Relaxed structures: Al2InGaO6

Films of Al2InGaO6 with (10-10) faces were cut to different thicknesses. Each has the bulk's composition, and bare surfaces. The in-plane lattice was held at the bulk's, and all atoms relaxed.

The (10-10) surface of Al2InGaO6 (P-3m1), 5.4 Å film, relaxed in LDA (VASP):
20
Lattice="3.1386 0 0 0 11.7337 0 0 0 17.5302" pbc="T T F"
O 0 10.362 6.405
O 0 7.012 6.718
O 1.569 3.004 7.071
Al 0 8.736 7.093
In 1.569 11.42 7.359
Ga 1.569 6.099 7.562
Al 0 2.929 7.746
O 1.569 8.841 7.92
O 0 0.945 7.996
O 0 4.97 8.12
O 1.569 6.764 9.41
O 1.569 10.789 9.534
O 0 2.892 9.61
Al 1.569 8.805 9.784
Ga 0 5.635 9.969
In 0 0.314 10.171
Al 1.569 2.998 10.437
O 0 8.73 10.459
O 1.569 4.722 10.813
O 1.569 1.372 11.125

The (10-10) surface of Al2InGaO6 (P-3m1), 8.2 Å film, relaxed in LDA (VASP):
30
Lattice="3.1386 0 0 0 11.7337 0 0 0 20.2483" pbc="T T F"
O 0 10.361 6.293
O 0 6.907 6.661
Al 0 8.674 6.871
In 1.569 11.471 7.23
O 1.569 3.106 7.313
Ga 1.569 6.037 7.609
O 1.569 8.754 7.7
O 0 0.94 7.994
Al 0 2.964 7.998
O 0 5.039 8.322
O 1.569 10.636 9.26
O 1.569 6.916 9.392
Al 1.569 8.781 9.539
O 0 2.875 9.854
In 0 0 10.124
Ga 0 5.867 10.124
O 0 8.859 10.395
Al 1.569 2.953 10.71
O 1.569 4.818 10.856
O 1.569 1.098 10.988
O 0 6.694 11.926
Al 0 8.77 12.25
O 0 10.793 12.254
O 1.569 2.98 12.548
Ga 1.569 5.696 12.64
O 1.569 8.627 12.936
In 1.569 0.263 13.018
Al 0 3.06 13.378
O 0 4.827 13.587
O 0 1.373 13.955

The (10-10) surface of Al2InGaO6 (P-3m1), 10.9 Å film, relaxed in LDA (VASP):
40
Lattice="3.1386 0 0 0 11.7337 0 0 0 22.9664" pbc="T T F"
O 0 10.34 6.263
O 0 6.851 6.67
Al 0 8.632 6.812
In 1.569 11.465 7.193
O 1.569 3.158 7.387
Ga 1.569 5.992 7.642
O 1.569 8.717 7.629
O 0 0.962 7.958
Al 0 3.027 8.083
O 0 5.031 8.396
O 1.569 10.631 9.198
O 1.569 6.9 9.399
Al 1.569 8.777 9.439
In 0 0.073 10.036
O 0 2.911 9.951
Ga 0 5.883 10.192
O 0 8.794 10.29
Al 1.569 2.965 10.849
O 1.569 1.085 10.997
O 1.569 4.881 10.996
O 0 6.853 11.971
O 0 10.649 11.97
Al 0 8.769 12.117
O 1.569 2.94 12.677
Ga 1.569 5.85 12.775
In 1.569 11.66 12.93
O 1.569 8.823 13.015
Al 0 2.956 13.527
O 0 4.833 13.567
O 0 1.102 13.769
O 1.569 6.703 14.57
Al 1.569 8.707 14.883
O 1.569 10.772 15.009
O 0 3.017 15.337
Ga 0 5.742 15.325
O 0 8.576 15.58
In 0 0.268 15.774
Al 1.569 3.102 16.155
O 1.569 4.882 16.296
O 1.569 1.393 16.703
